Relaxed structures: GaP

In GaP, one P atom in 16 was replaced by Si or Se. All runs used one cell of 32 atoms, in which the atoms and the lattice relaxed.

Si substituting for P in GaP (F-43m), 1 in 16, relaxed in PBEsol (ABINIT):
{"group": "I-43m", "cell": {"a": 10.901}, "sites": [["Ga", "8c", 0.1252, 0.1252, 0.1252], ["Ga", "24g", 0.1244, 0.1244, 0.6256], ["P", "6b", 0, 0, 0.5], ["P", "24g", 0.0008, 0.2508, 0.2508], ["Si", "2a", 0, 0, 0]]}

Se substituting for P in GaP (F-43m), 1 in 16, relaxed in PBEsol (ABINIT):
{"group": "I-43m", "cell": {"a": 10.925}, "sites": [["Ga", "8c", 0.1333, 0.1333, 0.1333], ["Ga", "24g", 0.1243, 0.1243, 0.6243], ["P", "6b", 0, 0, 0.5], ["P", "24g", 0.0012, 0.2511, 0.7489], ["Se", "2a", 0, 0, 0]]}
